Relaxed structures: Cd6S5Te

Films of Cd6S5Te with (100) faces were cut to different thicknesses. Each has the bulk's composition, and bare surfaces. Indices refer to the conventional cell of the ordered crystal (C2). On the cubic axes of the simpler crystal in which S and Te aren't told apart, (100) is of the type {110}. The in-plane lattice was held at the bulk's, and all atoms relaxed.

Cd6S5Te (C2), relaxed in PBEsol:
{"group": "C2", "cell": {"a": 13.254, "b": 5.932, "c": 8.388, "beta": 108.38}, "sites": [["Cd", "4c", 0.0026, 0.6475, 0.2669], ["Cd", "4c", 0.1665, 0.1607, 0.5825], ["Cd", "4c", 0.1793, 0.1918, 0.0896], ["S", "2b", 0, 0.9167, 0.5], ["S", "4c", 0.1665, 0.4167, 0.8264], ["S", "4c", 0.1703, 0.4145, 0.3416], ["Te", "2a", 0, 0.9208, 0]]}

The (100) surface of Cd6S5Te (C2), 6.3 Å film, relaxed in r2SCAN:
12
Lattice="5.9854 0 0 0 8.4704 0 0 0 17.51" pbc="T T F"
S 5.449 0.103 6.511
S 5.449 4.148 6.511
Cd 4.435 6.361 6.906
Cd 4.114 2.125 7.015
Cd 0.675 0.145 8.755
S 2.304 2.125 8.755
Cd 0.675 4.106 8.755
Te 2.342 6.361 8.755
Cd 4.114 2.125 10.495
Cd 4.435 6.361 10.604
S 5.449 0.103 10.998
S 5.449 4.148 10.998

The (100) surface of Cd6S5Te (C2), 6.3 Å film, relaxed in PBEsol:
12
Lattice="5.9319 0 0 0 8.3881 0 0 0 17.51" pbc="T T F"
S 5.408 0.102 6.518
S 5.409 4.107 6.518
Cd 4.397 6.299 6.94
Cd 4.084 2.105 7.049
Cd 0.654 0.143 8.755
S 2.272 2.105 8.755
Cd 0.654 4.067 8.755
Te 2.311 6.299 8.755
Cd 4.084 2.104 10.46
Cd 4.397 6.299 10.57
S 5.409 0.103 10.992
S 5.408 4.107 10.992

The (100) surface of Cd6S5Te (C2), 12.6 Å film, relaxed in r2SCAN:
24
Lattice="5.9854 0 0 0 8.4704 0 0 0 23.7991" pbc="T T F"
S 5.494 0.134 6.465
S 5.49 4.121 6.452
Cd 4.567 6.362 6.903
Cd 4.171 2.129 7.122
Cd 0.807 0.149 8.628
Cd 0.783 4.104 8.622
Te 2.432 6.355 8.684
S 2.391 2.134 8.859
S 5.4 0.051 10.808
S 5.415 4.203 10.822
Cd 3.91 2.125 10.961
Cd 4.03 6.363 11.002
Cd 0.918 0.016 12.838
Cd 1.038 4.248 12.797
S 2.408 2.09 12.991
S 2.422 6.409 12.977
S 5.384 0.007 14.94
Te 5.425 4.256 15.115
Cd 3.799 1.992 15.171
Cd 3.776 6.507 15.177
Cd 1.178 0.013 16.677
Cd 1.575 4.249 16.896
S 2.501 2.007 17.334
S 2.497 6.491 17.347

The (100) surface of Cd6S5Te (C2), 12.6 Å film, relaxed in PBEsol:
24
Lattice="5.9319 0 0 0 8.3881 0 0 0 23.7991" pbc="T T F"
S 5.451 0.133 6.501
S 5.446 4.08 6.485
Cd 4.527 6.301 6.966
Cd 4.143 2.108 7.185
Cd 0.769 4.065 8.646
Cd 0.795 0.147 8.654
Te 2.406 6.292 8.724
S 2.364 2.114 8.891
S 5.351 0.051 10.815
S 5.366 4.162 10.829
Cd 3.874 2.105 10.97
Cd 3.995 6.301 11.014
Cd 0.908 0.015 12.828
Cd 1.029 4.207 12.785
S 2.385 2.07 12.984
S 2.4 6.346 12.97
S 5.33 0.006 14.908
Cd 3.76 1.973 15.144
Te 5.372 4.216 15.075
Cd 3.735 6.443 15.153
Cd 1.177 0.012 16.614
Cd 1.561 4.208 16.833
S 2.485 1.987 17.298
S 2.48 6.428 17.314

The (100) surface of Cd6S5Te (C2), 18.9 Å film, relaxed in r2SCAN:
36
Lattice="5.9854 0 0 0 8.4704 0 0 0 30.0882" pbc="T T F"
S 5.519 4.121 6.412
S 5.536 0.137 6.457
Cd 4.603 6.364 6.863
Cd 4.199 2.129 7.082
Cd 0.831 0.147 8.635
Cd 0.806 4.104 8.588
Te 2.458 6.353 8.633
S 2.418 2.135 8.816
S 5.438 0.049 10.821
S 5.44 4.202 10.787
Cd 3.942 2.117 10.906
Cd 4.058 6.368 10.942
Cd 1.087 4.252 12.753
Cd 0.896 0.014 12.914
S 2.415 2.075 12.92
S 2.436 6.425 12.91
S 5.433 0.016 15.044
Cd 3.824 2.001 15.04
Te 5.46 4.251 15.044
Cd 3.824 6.501 15.048
Cd 0.896 0.017 17.174
S 2.436 2.077 17.178
S 2.415 6.427 17.168
Cd 1.087 4.25 17.335
Cd 4.058 2.134 19.146
Cd 3.942 6.385 19.182
S 5.44 4.3 19.301
S 5.438 8.453 19.267
S 2.418 6.367 21.271
Te 2.458 2.148 21.455
Cd 0.806 4.398 21.5
Cd 0.831 8.354 21.453
Cd 4.199 6.372 23.006
Cd 4.603 2.137 23.225
S 5.536 8.365 23.631
S 5.519 4.381 23.676

The (100) surface of Cd6S5Te (C2), 18.9 Å film, relaxed in PBEsol:
36
Lattice="5.9319 0 0 0 8.3881 0 0 0 30.0882" pbc="T T F"
S 5.494 0.136 6.522
S 5.475 4.079 6.476
Cd 4.563 6.302 6.955
Cd 4.171 2.108 7.175
Cd 0.791 4.064 8.645
Cd 0.819 0.145 8.691
Te 2.432 6.29 8.7
S 2.391 2.115 8.878
S 5.391 4.162 10.827
S 5.389 0.049 10.857
Cd 3.905 2.097 10.945
Cd 4.022 6.306 10.983
Cd 1.076 4.211 12.775
Cd 0.888 0.013 12.932
S 2.392 2.055 12.941
S 2.413 6.362 12.931
S 5.386 0.015 15.044
Cd 3.79 1.981 15.04
Te 5.411 4.21 15.044
Cd 3.79 6.438 15.048
S 2.392 6.364 17.147
Cd 0.888 0.017 17.156
S 2.413 2.057 17.157
Cd 1.076 4.208 17.313
Cd 4.022 2.113 19.105
Cd 3.905 6.322 19.143
S 5.389 8.37 19.23
S 5.391 4.257 19.261
S 2.391 6.304 21.21
Te 2.432 2.129 21.388
Cd 0.791 4.355 21.443
Cd 0.819 8.274 21.397
Cd 4.171 6.311 22.913
Cd 4.563 2.117 23.133
S 5.475 4.34 23.612
S 5.494 8.283 23.566
